Monoclinic Cs4SbFeO5 from first principles

The starting structure is that of Cs4Sb2O5 (Cm), with the Sb on one of its sites replaced by Fe.

VASP relaxed the atoms and the lattice in PBE+U, with PBE PAW potentials (O, Fe_pv, Sb, Cs_sv), a 520 eV cutoff, Gaussian smearing of 0.05 eV, U = 5.3 eV on Fe d and 4×4×3 k-points along the computed cell's own vectors. r2SCAN was run once at that geometry, with no U, from the same starting spins. The spins are collinear and spin–orbit coupling is left out, so no moment has an orbital part. An atom's moment is the part within a sphere round it, so the atoms' moments needn't add up to the cell's. In a test, such moments on V to Ni lay typically 0.2 to 0.4 μB from measured ordered moments. In a test, a search of spin orders like the one below ended with antiparallel spins for three in four known antiferromagnets, and with parallel ones for seven in eight ferromagnets.

Computing times, on virtual CPUs of a shared Intel Xeon server
Method | k-points | Work | Runs | Total CPU time
PBE+U (VASP) | 4×4×3 | 1 cell of 11 atoms, relaxed | 9 | 3.8 h
r2SCAN (VASP) | 4×4×3 | 1 cell of 11 atoms, fixed geometry | 1 | 25 min
A total includes any relaxation, mostly from another method's geometry, and further runs for band edges, spin states, other properties or references, whose cells and meshes can differ.

The PBE+U formation energy is against the pure elements, each relaxed by the same method but with no U on Fe. It includes the fitted corrections of Wang et al. (2021) that the Materials Project uses: −0.687 eV for each O and −2.256 eV for each Fe. In a test on known compounds, such values lay typically 0.05 eV per atom from measured enthalpies, and over 0.18 in one case of ten. It doesn't show whether the crystal is stable against other compounds.

The crystal is monoclinic (Cm). Its 11-atom cell in extended XYZ format, in Å:
11
Lattice="5.6471 -3.489 -0.0337 5.6471 3.489 -0.0337 -1.4137 0 8.2244" pbc="T T T"
O 5.686 -1.583 6.509
O 4.115 1.515 1.57
O 4.115 -1.515 1.57
O 5.686 1.583 6.509
O 5.5 0 3.757
Fe 5.696 0 5.653
Sb 3.755 0 2.733
Cs 9.531 0 7.871
Cs -0.326 0 3.926
Cs 7.294 0 1.184
Cs 2.198 0 7.109

Spin moments in μB, in the same order of atoms:
PBE+U: 0.23 0.01 0.01 0.23 0.11 4.09 0.01 0.00 0.00 0.00 0.01
r2SCAN: 0.30 0.01 0.01 0.30 0.14 3.86 0.01 0.00 0.00 0.00 0.01

Net spin moment of the 11-atom cell: PBE+U gives 5.00 μB, r2SCAN gives 5.00 μB
Formation energy: PBE+U gives −1.659 eV/atom
Volume: PBE+U gives 29.43 Å³ per atom

In PBE+U the state given has parallel spins, and a gap at the computed k-points. Its spins started with sizes of 5 μB on Fe. The crystal was first relaxed from a start with parallel spins, and two other patterns of signs were then tried at that geometry. The first state is the one given. The nearest other had antiparallel spins that cancel, and lay within 1 meV per atom of Fe of it, above or below. So small a difference leaves the true order open. The relaxation kept the symmetry of the atoms and their starting spins. Any distortions of under 0.02 Å were then averaged out.